Al5P4As (I-4)

This crystal was derived from In5P4Sb (I-4; itself made from InP by substitution) by replacing In by Al, then replacing Sb by As.

Method
Structure relaxed by PBEsol in the program VASP. Also run on that structure: the hybrid HSE06@PBE (GPAW). Relaxed separately: the machine-learned potential PET-OMat-S and TPSS (VASP).

Computing times, on virtual CPUs of a shared server
Method | k-points | One run
PBEsol (VASP) | 6×6×6 | not given
TPSS (VASP) | 6×6×6 | not given
HSE06@PBE (GPAW) | 3×3×3 | 47 s on 2 CPUs
PET-OMat-S | n/a | under 1 s on 1 CPU
One run is the wall time to compute the 10-atom cell from scratch, at fixed geometry with those k-points, plus any analysis of its bands, orbitals and charges, which differs between methods.

The HSE06@PBE k-mesh misses a band edge, which was reached by a step of 0.37 eV along the PBEsol bands. The formation energy's elemental references include orthorhombic P.

Structure
data_Al5P4As
_symmetry_space_group_name_H-M 'I-4'
_symmetry_Int_Tables_number 82
_cell_length_a 8.714
_cell_length_b 8.714
_cell_length_c 5.512
_cell_angle_alpha 90
_cell_angle_beta 90
_cell_angle_gamma 90
loop_
_atom_site_label
_atom_site_fract_x
_atom_site_fract_y
_atom_site_fract_z
P1 0.0998 0.6982 0
Al1 0.1024 0.2043 0.2424
Al2 0.5 0 0.25
As1 0 0 0.5

Properties
Band gap (eV): PBEsol gives 1.41, HSE06@PBE gives 2.24, TPSS gives 1.63
Formation energy (eV/atom): PBEsol gives −0.545, PET-OMat-S gives −0.598
Volume per atom (Å³): PBEsol gives 20.93, PET-OMat-S gives 21.37, TPSS gives 21.17
Bulk modulus (GPa): PBEsol gives 84, PET-OMat-S gives 80
Harmonic-mean hole mass (m_e): PBEsol gives 0.33
Shear modulus (GPa): PBEsol gives 44, PET-OMat-S gives 45
Highest TO phonon at Γ (cm⁻¹): PBEsol gives 430, PET-OMat-S gives 423

In PBEsol the gap is indirect; the valence edge is mainly P p; the conduction edge is mainly Al p and P s.

Stability
At 0 K, PBEsol finds no imaginary vibration at the zone centre.